Computed properties of Cd5Mg5S2Se8 (Cm)

This crystal was derived from Cd5Zn5S2Se8 (Cm; itself made from Zn5SSe4 by substitution) by replacing Zn by Mg.

The geometry is from PBE (VASP, 450 eV cutoff) under symmetry constraints. Single-point runs followed with GLLB-SC (GPAW). Values from the machine-learned potential PET-MAD-S 1.6 follow a separate relaxation.

Computing times, on virtual CPUs of a shared server
Method | k-points | One run
PBE (VASP) | 5×3×5 | not given
GLLB-SC (GPAW) | 5×3×5 | 7.5 min on 8 CPUs
PET-MAD-S 1.6 | n/a | under 1 s on 1 CPU
One run is the wall time to compute the 20-atom cell from scratch, at fixed geometry with those k-points, plus any analysis of its bands, orbitals and charges, which differs between methods.

The formation energy's elemental references include the S8 molecule.

Band gap (eV): PBE gives 1.24, GLLB-SC gives 2.53
Formation energy (eV/atom): PBE gives −0.947, PET-MAD-S 1.6 gives −1.139
Volume per atom (Å³): PBE gives 27.52, PET-MAD-S 1.6 gives 26.77
Bulk modulus (GPa): PET-MAD-S 1.6 gives 50

In PBE the gap is direct; the valence edge is mainly Se p; the conduction edge is mainly Cd s and Se s.

At 0 K, PET-MAD-S 1.6 finds no imaginary vibration in a supercell of 40 atoms.

The crystal is monoclinic (Cm). Its primitive cell in extended XYZ format, in Å:
20
Lattice="0 4.2773 0 -0.5292 0 7.3638 17.4758 -2.1387 -0.0144" pbc="T T T"
S 2.664 0 0.241
S 2.284 2.139 3.778
Mg 3.257 2.139 1.452
Mg 6.695 0 2.903
Mg 13.904 2.139 2.215
Mg -0.168 2.139 3.676
Mg 13.619 0 5.877
Se 5.852 2.139 1.712
Se 9.283 0 3.107
Se 13.189 0 0.928
Se 16.483 2.139 2.456
Se 5.649 0 5.264
Se 9.104 2.139 6.815
Se 12.875 2.139 4.599
Se 16.213 0 6.006
Cd 0.094 0 0.028
Cd 10.518 0 0.751
Cd 2.979 0 5.12
Cd 6.431 2.139 6.65
Cd 10.2 2.139 4.398